Computed properties of CaMgPb2P4 (Aem2)

This crystal was built from CaMgSi2P4 (I-4) by replacing Si by Pb, then rearranging the Pb and Ca atoms into a pattern of space group Aem2.

How was it computed?
The geometry is from r2SCAN (VASP, 450 eV cutoff) under symmetry constraints. Single-point runs followed with the hybrid HSE06 (VASP). Values from PBEsol (VASP) follow a separate relaxation.

Computing times, on virtual CPUs of a shared Intel Xeon server
Method | k-points | One run
r2SCAN (VASP) | 4×4×4 | 2.8 min on 8 CPUs
PBEsol (VASP) | 4×4×4 | 4.3 min on 2 CPUs
SCAN+rVV10 (VASP) | 4×4×4 | 6.2 min on 4 CPUs
HSE06 (VASP) | 3×3×2 | 11 min on 16 CPUs
One run is the wall time to compute the 16-atom cell from scratch, at fixed geometry with those k-points, plus any analysis of its bands, orbitals and charges, which differs between methods.

Spin-orbit coupling is left out of the properties listed below, though the crystal holds Pb. The formation energy's elemental references include orthorhombic P. The density of states is a broadened average over interpolated bands, and can be 20% or more from the value at the Fermi level itself.

Where are the atoms?
The crystal is orthorhombic (Aem2). Its primitive cell in extended XYZ format, in Å:
16
Lattice="-3.0339 3.0339 6.1144 3.0339 -3.0339 6.1144 6.2056 6.2056 0" pbc="T T T"
Mg 3.068 0.034 3.066
Mg 3.138 6.172 3.066
Pb 0 0 6.242
Pb 0.018 3.052 3.071
Pb 6.187 3.153 3.071
Pb 0 0 0.127
Ca 3.103 3.103 12.147
Ca 3.103 3.103 6.033
P 4.643 7.677 4.616
P 4.616 1.582 4.317
P 1.519 1.465 1.613
P 4.741 4.687 7.728
P 1.589 4.623 4.317
P 1.563 -1.471 4.616
P 1.465 1.519 7.728
P 4.687 4.741 1.613

What is known of its stability?
At 0 K, the machine-learned potential MACE-MPA-0 finds no imaginary vibration at the zone centre. In r2SCAN another ordering, of space group C2, lies 20 meV/atom lower.

What does the calculation predict?
Property | Method and value
Band gap (eV) | r2SCAN gives 0.15, HSE06 gives 0.55, PBEsol gives 0.00
Formation energy (eV/atom) | r2SCAN gives −0.246, PBEsol gives −0.105
Volume per atom (Å³) | r2SCAN gives 28.78, PBEsol gives 28.37
Density of states within 0.4 eV of E_F (states/eV per atom) | PBEsol gives 0.15